Crystal record: NiAg4 (I4/mmm)

This crystal was derived from NiCu4 (I4/mmm) by replacing Cu by Ag.

We optimised the atoms and lattice with plane-wave r2SCAN in VASP, keeping the symmetry. For comparison we relaxed it with PBEsol (VASP) and the machine-learned potential PET-OMat-S.

Computing times, on virtual CPUs of a shared Intel Xeon server
Method | k-points | One run
r2SCAN (VASP) | 14×14×14 | 3.8 min on 8 CPUs
PBEsol (VASP) | 14×14×14 | 1.7 min on 2 CPUs
MS0 (VASP) | 14×14×14 | 13 min on 2 CPUs
PET-OMat-S | n/a | under 1 s on 1 CPU
One run is the wall time to compute the 5-atom cell from scratch, at fixed geometry with those k-points, plus any analysis of its bands, orbitals and charges, which differs between methods.

The properties listed below are for a state with no moment on Ni. The density of states is a broadened average over interpolated bands, and can be 20% or more from the value at the Fermi level itself.

data_NiAg4
_symmetry_space_group_name_H-M 'I4/mmm'
_symmetry_Int_Tables_number 139
_cell_length_a 2.88
_cell_length_b 2.88
_cell_length_c 19.12
_cell_angle_alpha 90
_cell_angle_beta 90
_cell_angle_gamma 90
loop_
_atom_site_label
_atom_site_fract_x
_atom_site_fract_y
_atom_site_fract_z
Ni1 0 0 0
Ag1 0 0 0.1959
Ag2 0 0 0.4119

Formation energy (eV/atom): r2SCAN gives 0.134, PBEsol gives 0.109, PET-OMat-S gives 0.107
Volume per atom (Å³): r2SCAN gives 15.86, PBEsol gives 15.32, PET-OMat-S gives 16.28
Bulk modulus (GPa): PET-OMat-S gives 100
Density of states at E_F (states/eV per atom): r2SCAN gives 0.47, PBEsol gives 0.51

It has no band gap in r2SCAN, and the states at the Fermi level are mainly Ni d.

At 0 K, PET-OMat-S finds no imaginary vibration in a supercell of 80 atoms. In r2SCAN it is unstable against its elements.